Relaxed structures: Pd15AgSn4

In Pd15AgSn4, every Pd atom was replaced by Co or Au. Each began in the structure of Pd15AgSn4, and the atoms and the lattice relaxed within its symmetry.

Pd15AgSn4 (P4/mmm), relaxed in PBEsol (our DFT code):
{"group": "P4/mmm", "cell": {"a": 3.972, "c": 19.728}, "sites": [["Ag", "1c", 0.5, 0.5, 0], ["Pd", "1a", 0, 0, 0], ["Pd", "2e", 0, 0.5, 0.5], ["Pd", "2g", 0, 0, 0.1994], ["Pd", "2g", 0, 0, 0.3995], ["Pd", "4i", 0, 0.5, 0.0991], ["Pd", "4i", 0, 0.5, 0.2986], ["Sn", "2h", 0.5, 0.5, 0.1961], ["Sn", "2h", 0.5, 0.5, 0.399]]}

Pd15AgSn4 (P4/mmm), relaxed in SG4 (VASP):
{"group": "P4/mmm", "cell": {"a": 3.971, "c": 19.721}, "sites": [["Ag", "1c", 0.5, 0.5, 0], ["Pd", "1a", 0, 0, 0], ["Pd", "2e", 0, 0.5, 0.5], ["Pd", "2g", 0, 0, 0.1993], ["Pd", "2g", 0, 0, 0.3995], ["Pd", "4i", 0, 0.5, 0.099], ["Pd", "4i", 0, 0.5, 0.2986], ["Sn", "2h", 0.5, 0.5, 0.1963], ["Sn", "2h", 0.5, 0.5, 0.399]]}

Pd15AgSn4 (P4/mmm), relaxed in HSE06 (our DFT code):
{"group": "P4/mmm", "cell": {"a": 4.002, "c": 19.862}, "sites": [["Ag", "1c", 0.5, 0.5, 0], ["Pd", "1a", 0, 0, 0], ["Pd", "2e", 0, 0.5, 0.5], ["Pd", "2g", 0, 0, 0.2006], ["Pd", "2g", 0, 0, 0.3998], ["Pd", "4i", 0, 0.5, 0.1011], ["Pd", "4i", 0, 0.5, 0.2994], ["Sn", "2h", 0.5, 0.5, 0.1964], ["Sn", "2h", 0.5, 0.5, 0.3991]]}

Pd15AgSn4 (P4/mmm), relaxed in HISS (our DFT code):
{"group": "P4/mmm", "cell": {"a": 4.0, "c": 19.797}, "sites": [["Ag", "1c", 0.5, 0.5, 0], ["Pd", "1a", 0, 0, 0], ["Pd", "2e", 0, 0.5, 0.5], ["Pd", "2g", 0, 0, 0.2009], ["Pd", "2g", 0, 0, 0.4], ["Pd", "4i", 0, 0.5, 0.1017], ["Pd", "4i", 0, 0.5, 0.2996], ["Sn", "2h", 0.5, 0.5, 0.1963], ["Sn", "2h", 0.5, 0.5, 0.3991]]}

Co15AgSn4 (P4/mmm), spin-polarized, relaxed in r2SCAN (our DFT code) (doubtful):
{"group": "P4/mmm", "cell": {"a": 3.749, "c": 18.759}, "sites": [["Ag", "1c", 0.5, 0.5, 0], ["Co", "1a", 0, 0, 0], ["Co", "2e", 0, 0.5, 0.5], ["Co", "2g", 0, 0, 0.1973], ["Co", "2g", 0, 0, 0.3983], ["Co", "4i", 0, 0.5, 0.0956], ["Co", "4i", 0, 0.5, 0.2976], ["Sn", "2h", 0.5, 0.5, 0.1973], ["Sn", "2h", 0.5, 0.5, 0.3987]]}

Co15AgSn4 (P4/mmm), spin-polarized, relaxed in HSE06 (our DFT code) (doubtful):
{"group": "P4/mmm", "cell": {"a": 3.847, "c": 19.225}, "sites": [["Ag", "1c", 0.5, 0.5, 0], ["Co", "1a", 0, 0, 0], ["Co", "2e", 0, 0.5, 0.5], ["Co", "2g", 0, 0, 0.1963], ["Co", "2g", 0, 0, 0.4006], ["Co", "4i", 0, 0.5, 0.0992], ["Co", "4i", 0, 0.5, 0.3012], ["Sn", "2h", 0.5, 0.5, 0.2041], ["Sn", "2h", 0.5, 0.5, 0.4014]]}

Co15AgSn4 (P4/mmm), spin-polarized, relaxed in HISS (our DFT code) (doubtful):
{"group": "P4/mmm", "cell": {"a": 3.848, "c": 19.72}, "sites": [["Ag", "1c", 0.5, 0.5, 0], ["Co", "1a", 0, 0, 0], ["Co", "2e", 0, 0.5, 0.5], ["Co", "2g", 0, 0, 0.2008], ["Co", "2g", 0, 0, 0.4009], ["Co", "4i", 0, 0.5, 0.0993], ["Co", "4i", 0, 0.5, 0.3014], ["Sn", "2h", 0.5, 0.5, 0.2028], ["Sn", "2h", 0.5, 0.5, 0.4024]]}

Au15AgSn4 (P4/mmm), unstable to distortion according to a learned potential, relaxed in SG4 (VASP):
{"group": "P4/mmm", "cell": {"a": 4.168, "c": 20.796}, "sites": [["Ag", "1c", 0.5, 0.5, 0], ["Au", "1a", 0, 0, 0], ["Au", "2e", 0, 0.5, 0.5], ["Au", "2g", 0, 0, 0.1956], ["Au", "2g", 0, 0, 0.3981], ["Au", "4i", 0, 0.5, 0.095], ["Au", "4i", 0, 0.5, 0.2964], ["Sn", "2h", 0.5, 0.5, 0.1947], ["Sn", "2h", 0.5, 0.5, 0.3983]]}

Au15AgSn4 (P4/mmm), unstable to distortion according to a learned potential, relaxed in r2SCAN (our DFT code):
{"group": "P4/mmm", "cell": {"a": 4.246, "c": 20.762}, "sites": [["Ag", "1c", 0.5, 0.5, 0], ["Au", "1a", 0, 0, 0], ["Au", "2e", 0, 0.5, 0.5], ["Au", "2g", 0, 0, 0.1953], ["Au", "2g", 0, 0, 0.3978], ["Au", "4i", 0, 0.5, 0.0947], ["Au", "4i", 0, 0.5, 0.2962], ["Sn", "2h", 0.5, 0.5, 0.1946], ["Sn", "2h", 0.5, 0.5, 0.3983]]}

Au15AgSn4 (P4/mmm), unstable to distortion according to a learned potential, relaxed in HSE06 (our DFT code):
{"group": "P4/mmm", "cell": {"a": 4.26, "c": 20.618}, "sites": [["Ag", "1c", 0.5, 0.5, 0], ["Au", "1a", 0, 0, 0], ["Au", "2e", 0, 0.5, 0.5], ["Au", "2g", 0, 0, 0.1959], ["Au", "2g", 0, 0, 0.3976], ["Au", "4i", 0, 0.5, 0.0954], ["Au", "4i", 0, 0.5, 0.2962], ["Sn", "2h", 0.5, 0.5, 0.1945], ["Sn", "2h", 0.5, 0.5, 0.3981]]}

Au15AgSn4 (P4/mmm), unstable to distortion according to a learned potential, relaxed in HISS (our DFT code):
{"group": "P4/mmm", "cell": {"a": 4.247, "c": 20.588}, "sites": [["Ag", "1c", 0.5, 0.5, 0], ["Au", "1a", 0, 0, 0], ["Au", "2e", 0, 0.5, 0.5], ["Au", "2g", 0, 0, 0.1964], ["Au", "2g", 0, 0, 0.3977], ["Au", "4i", 0, 0.5, 0.0959], ["Au", "4i", 0, 0.5, 0.2964], ["Sn", "2h", 0.5, 0.5, 0.1947], ["Sn", "2h", 0.5, 0.5, 0.398]]}

Au15AgSn4 (P4/mmm), held on the lattice of Pd15AgSn4, relaxed in PBEsol (our DFT code):
{"group": "P4/mmm", "cell": {"a": 3.972, "c": 19.728}, "sites": [["Ag", "1c", 0.5, 0.5, 0], ["Au", "1a", 0, 0, 0], ["Au", "2e", 0, 0.5, 0.5], ["Au", "2g", 0, 0, 0.1966], ["Au", "2g", 0, 0, 0.3986], ["Au", "4i", 0, 0.5, 0.0963], ["Au", "4i", 0, 0.5, 0.2972], ["Sn", "2h", 0.5, 0.5, 0.1957], ["Sn", "2h", 0.5, 0.5, 0.3985]]}

Au15AgSn4 (P4/mmm), held on the lattice of Pd15AgSn4, relaxed in r2SCAN (our DFT code):
{"group": "P4/mmm", "cell": {"a": 4.004, "c": 19.856}, "sites": [["Ag", "1c", 0.5, 0.5, 0], ["Au", "1a", 0, 0, 0], ["Au", "2e", 0, 0.5, 0.5], ["Au", "2g", 0, 0, 0.1968], ["Au", "2g", 0, 0, 0.3986], ["Au", "4i", 0, 0.5, 0.0965], ["Au", "4i", 0, 0.5, 0.2973], ["Sn", "2h", 0.5, 0.5, 0.1958], ["Sn", "2h", 0.5, 0.5, 0.3984]]}

Au15AgSn4 (P4/mmm), held on the lattice of Pd15AgSn4, relaxed in HSE06 (our DFT code):
{"group": "P4/mmm", "cell": {"a": 4.002, "c": 19.866}, "sites": [["Ag", "1c", 0.5, 0.5, 0], ["Au", "1a", 0, 0, 0], ["Au", "2e", 0, 0.5, 0.5], ["Au", "2g", 0, 0, 0.1971], ["Au", "2g", 0, 0, 0.3986], ["Au", "4i", 0, 0.5, 0.0969], ["Au", "4i", 0, 0.5, 0.2974], ["Sn", "2h", 0.5, 0.5, 0.1959], ["Sn", "2h", 0.5, 0.5, 0.3984]]}

Au15AgSn4 (P4/mmm), held on the lattice of Pd15AgSn4, relaxed in HISS (our DFT code):
{"group": "P4/mmm", "cell": {"a": 3.999, "c": 19.803}, "sites": [["Ag", "1c", 0.5, 0.5, 0], ["Au", "1a", 0, 0, 0], ["Au", "2e", 0, 0.5, 0.5], ["Au", "2g", 0, 0, 0.1974], ["Au", "2g", 0, 0, 0.3986], ["Au", "4i", 0, 0.5, 0.0972], ["Au", "4i", 0, 0.5, 0.2975], ["Sn", "2h", 0.5, 0.5, 0.1961], ["Sn", "2h", 0.5, 0.5, 0.3983]]}
